Relaxed structures: Al5AsSb4

Films of Al5AsSb4 with (100) faces were cut to different thicknesses. Each has the bulk's composition, and bare surfaces. Indices refer to the conventional cell of the ordered crystal (Imm2). On the cubic axes of the simpler crystal in which As and Sb aren't told apart, (100) is of the type {110}. The in-plane lattice was held at the bulk's, and all atoms relaxed.

Al5AsSb4 (Imm2), relaxed in HSE06:
{"group": "Imm2", "cell": {"a": 4.295, "b": 21.478, "c": 6.061}, "sites": [["Al", "2b", 0, 0.5, 0.0265], ["Al", "4d", 0, 0.0929, 0.9927], ["Al", "4d", 0, 0.2998, 0.9936], ["As", "2a", 0, 0, 0.7494], ["Sb", "4d", 0, 0.1968, 0.7497], ["Sb", "4d", 0, 0.4032, 0.7511]]}

The (100) surface of Al5AsSb4 (Imm2), 4.3 Å film, relaxed in HSE06:
20
Lattice="6.0614 0 0 0 21.4778 0 0 0 15.1447" pbc="T T F"
Sb 4.296 2.166 6.096
Sb 4.296 19.311 6.096
Sb 4.306 6.542 6.224
Sb 4.306 14.936 6.224
As 4.304 10.739 6.574
Al 3.193 0 7.144
Al 3.282 4.325 7.262
Al 3.282 17.153 7.262
Al 3.31 8.689 7.433
Al 3.31 12.789 7.433
Al 0.28 2.05 7.711
Al 0.28 19.428 7.711
Al 0.251 6.414 7.883
Al 0.251 15.064 7.883
Al 0.162 10.739 8
As 1.273 0 8.571
Sb 1.275 4.197 8.92
Sb 1.275 17.28 8.92
Sb 1.265 8.572 9.049
Sb 1.265 12.905 9.049

The (100) surface of Al5AsSb4 (Imm2), 4.3 Å film, relaxed in PBEsol:
20
Lattice="6.0463 0 0 0 21.4396 0 0 0 15.1447" pbc="T T F"
Sb 4.274 2.163 6.092
Sb 4.274 19.276 6.092
Sb 4.281 6.531 6.213
Sb 4.281 14.909 6.213
As 4.286 10.72 6.547
Al 3.191 0 7.172
Al 3.286 4.318 7.291
Al 3.286 17.121 7.291
Al 3.314 8.676 7.452
Al 3.314 12.764 7.452
Al 0.291 2.044 7.693
Al 0.291 19.396 7.693
Al 0.263 6.401 7.853
Al 0.263 15.038 7.853
Al 0.168 10.72 7.973
As 1.263 0 8.597
Sb 1.258 4.189 8.931
Sb 1.258 17.25 8.931
Sb 1.251 8.557 9.053
Sb 1.251 12.883 9.053

The (100) surface of Al5AsSb4 (Imm2), 4.3 Å film, relaxed in r2SCAN:
20
Lattice="6.0665 0 0 0 21.5023 0 0 0 15.1447" pbc="T T F"
Sb 4.3 2.171 6.097
Sb 4.3 19.332 6.097
Sb 4.309 6.55 6.226
Sb 4.309 14.952 6.226
As 4.307 10.751 6.592
Al 3.197 0 7.138
Al 3.282 4.331 7.258
Al 3.282 17.172 7.258
Al 3.313 8.7 7.433
Al 3.313 12.803 7.433
Al 0.28 2.052 7.712
Al 0.28 19.451 7.712
Al 0.249 6.42 7.887
Al 0.249 15.082 7.887
Al 0.164 10.751 8.006
As 1.274 0 8.553
Sb 1.276 4.201 8.918
Sb 1.276 17.301 8.918
Sb 1.267 8.58 9.048
Sb 1.267 12.922 9.048

The (100) surface of Al5AsSb4 (Imm2), 6.4 Å film, relaxed in HSE06:
30
Lattice="6.0614 0 0 0 21.4778 0 0 0 17.2894" pbc="T T F"
Sb 4.565 2.104 6.248
Sb 4.592 6.527 6.195
Sb 4.592 14.951 6.195
Sb 4.565 19.374 6.248
As 4.53 10.739 6.413
Al 3.307 4.334 6.926
Al 3.3 8.713 6.943
Al 3.3 12.764 6.943
Al 3.307 17.143 6.926
Al 3.157 0 7.007
As 1.299 0 8.645
Al 5.84 2.017 8.645
Sb 1.282 4.266 8.645
Al 5.761 6.448 8.645
Sb 1.26 8.634 8.645
Al 5.638 10.739 8.645
Sb 1.26 12.843 8.645
Al 5.761 15.029 8.645
Sb 1.282 17.212 8.645
Al 5.84 19.461 8.645
Al 3.157 0 10.283
Al 3.3 8.713 10.346
Al 3.3 12.764 10.346
Al 3.307 4.334 10.363
Al 3.307 17.143 10.363
As 4.53 10.739 10.877
Sb 4.565 2.104 11.041
Sb 4.565 19.374 11.041
Sb 4.592 6.527 11.094
Sb 4.592 14.951 11.094

The (100) surface of Al5AsSb4 (Imm2), 6.4 Å film, relaxed in PBEsol:
30
Lattice="6.0463 0 0 0 21.4396 0 0 0 17.2894" pbc="T T F"
Sb 4.575 2.104 6.242
Sb 4.584 6.519 6.18
Sb 4.584 14.92 6.18
Sb 4.575 19.335 6.242
As 4.522 10.72 6.404
Al 3.177 0 7.03
Al 3.316 4.33 6.959
Al 3.295 8.696 6.973
Al 3.295 12.744 6.973
Al 3.316 17.11 6.959
As 1.3 0 8.645
Al 5.81 1.998 8.645
Sb 1.261 4.255 8.645
Al 5.703 6.432 8.645
Sb 1.23 8.617 8.645
Al 5.585 10.72 8.645
Sb 1.23 12.822 8.645
Al 5.703 15.008 8.645
Sb 1.261 17.184 8.645
Al 5.81 19.441 8.645
Al 3.177 0 10.259
Al 3.316 4.33 10.331
Al 3.295 8.696 10.316
Al 3.295 12.744 10.316
Al 3.316 17.11 10.331
As 4.522 10.72 10.885
Sb 4.575 2.104 11.047
Sb 4.575 19.335 11.047
Sb 4.584 6.519 11.109
Sb 4.584 14.92 11.109

The (100) surface of Al5AsSb4 (Imm2), 6.4 Å film, relaxed in r2SCAN:
30
Lattice="6.0665 0 0 0 21.5023 0 0 0 17.2894" pbc="T T F"
Sb 4.568 2.106 6.245
Sb 4.595 6.535 6.189
Sb 4.595 14.967 6.189
Sb 4.568 19.396 6.245
As 4.53 10.751 6.418
Al 3.309 4.34 6.917
Al 3.302 8.725 6.935
Al 3.302 12.778 6.935
Al 3.309 17.162 6.917
Al 3.157 0 7.002
As 1.302 0 8.645
Al 5.849 2.018 8.645
Sb 1.288 4.271 8.645
Al 5.766 6.455 8.645
Sb 1.264 8.644 8.645
Al 5.643 10.751 8.645
Sb 1.264 12.858 8.645
Al 5.766 15.047 8.645
Sb 1.288 17.232 8.645
Al 5.849 19.485 8.645
Al 3.157 0 10.288
Al 3.309 4.34 10.373
Al 3.302 8.725 10.355
Al 3.302 12.778 10.355
Al 3.309 17.162 10.373
As 4.53 10.751 10.872
Sb 4.568 2.106 11.044
Sb 4.568 19.396 11.044
Sb 4.595 6.535 11.1
Sb 4.595 14.967 11.1

The (100) surface of Al5AsSb4 (Imm2), 8.6 Å film, relaxed in HSE06:
40
Lattice="6.0614 0 0 0 21.4778 0 0 0 19.4341" pbc="T T F"
Sb 4.545 2.103 6.171
Sb 4.593 6.548 6.166
Sb 4.593 14.93 6.166
Sb 4.545 19.375 6.171
As 4.57 10.739 6.486
Al 3.392 4.341 7.008
Al 3.392 17.137 7.008
Al 3.225 0 7.096
Al 3.372 8.716 7.088
Al 3.372 12.762 7.088
Al 5.942 2.028 8.454
Al 5.891 6.45 8.506
Al 5.891 15.028 8.506
Al 5.942 19.45 8.454
Al 5.745 10.739 8.645
As 1.341 0 8.668
Sb 1.36 4.259 8.682
Sb 1.36 17.219 8.682
Sb 1.348 8.639 8.766
Sb 1.348 12.839 8.766
Sb 4.379 2.1 10.668
Sb 4.379 19.378 10.668
Al 2.715 0 10.789
Sb 4.391 6.48 10.752
As 4.372 10.739 10.766
Sb 4.391 14.998 10.752
Al 2.86 4.289 10.928
Al 2.86 17.189 10.928
Al 2.912 8.711 10.981
Al 2.912 12.767 10.981
Al 0.341 2.023 12.347
Al 0.195 10.739 12.338
Al 0.341 19.455 12.347
Al 0.361 6.398 12.426
Al 0.361 15.08 12.426
As 1.539 0 12.948
Sb 1.562 4.191 13.268
Sb 1.514 8.636 13.263
Sb 1.514 12.842 13.263
Sb 1.562 17.286 13.268

The (100) surface of Al5AsSb4 (Imm2), 8.6 Å film, relaxed in PBEsol:
40
Lattice="6.0463 0 0 0 21.4396 0 0 0 19.4341" pbc="T T F"
Sb 4.538 2.098 6.167
Sb 4.586 6.538 6.157
Sb 4.586 14.902 6.157
Sb 4.538 19.342 6.167
As 4.567 10.72 6.47
Al 3.406 4.335 7.048
Al 3.406 17.105 7.048
Al 3.237 0 7.137
Al 3.377 8.7 7.117
Al 3.377 12.739 7.117
Al 5.917 2.02 8.453
Al 5.861 6.436 8.503
Al 5.861 15.004 8.503
Al 5.917 19.42 8.453
Al 5.715 10.72 8.639
As 1.329 0 8.68
Sb 1.345 4.248 8.689
Sb 1.345 17.191 8.689
Sb 1.334 8.623 8.773
Sb 1.334 12.816 8.773
Sb 4.357 2.096 10.661
Sb 4.369 6.471 10.745
Sb 4.369 14.968 10.745
Sb 4.357 19.343 10.661
Al 2.692 0 10.795
As 4.352 10.72 10.754
Al 2.838 4.284 10.931
Al 2.838 17.156 10.931
Al 2.894 8.7 10.981
Al 2.894 12.74 10.981
Al 0.354 2.02 12.317
Al 0.214 10.72 12.297
Al 0.354 19.42 12.317
Al 0.383 6.385 12.387
Al 0.383 15.055 12.387
As 1.543 0 12.964
Sb 1.563 4.182 13.277
Sb 1.515 8.622 13.267
Sb 1.515 12.818 13.267
Sb 1.563 17.258 13.277

The (100) surface of Al5AsSb4 (Imm2), 8.6 Å film, relaxed in r2SCAN:
40
Lattice="6.0665 0 0 0 21.5023 0 0 0 19.4341" pbc="T T F"
Sb 4.55 2.105 6.172
Sb 4.6 6.556 6.163
Sb 4.6 14.946 6.163
Sb 4.55 19.397 6.172
As 4.573 10.751 6.492
Al 3.39 4.347 6.99
Al 3.39 17.155 6.99
Al 3.22 0 7.08
Al 3.372 8.728 7.07
Al 3.372 12.774 7.07
Al 5.949 2.027 8.458
Al 5.896 6.457 8.51
Al 5.896 15.046 8.51
Al 5.949 19.475 8.458
Al 5.75 10.751 8.648
As 1.345 0 8.661
Sb 1.363 4.263 8.671
Sb 1.363 17.239 8.671
Sb 1.352 8.649 8.755
Sb 1.352 12.853 8.755
Sb 4.385 2.102 10.679
Sb 4.385 19.4 10.679
Al 2.717 0 10.787
Sb 4.397 6.488 10.763
As 4.378 10.751 10.773
Sb 4.397 15.014 10.763
Al 2.863 4.295 10.924
Al 2.863 17.208 10.924
Al 2.916 8.724 10.976
Al 2.916 12.778 10.976
Al 0.338 2.023 12.364
Al 0.357 6.404 12.444
Al 0.186 10.751 12.354
Al 0.357 15.098 12.444
Al 0.338 19.479 12.364
As 1.539 0 12.942
Sb 1.566 4.195 13.271
Sb 1.517 8.646 13.262
Sb 1.517 12.856 13.262
Sb 1.566 17.307 13.271
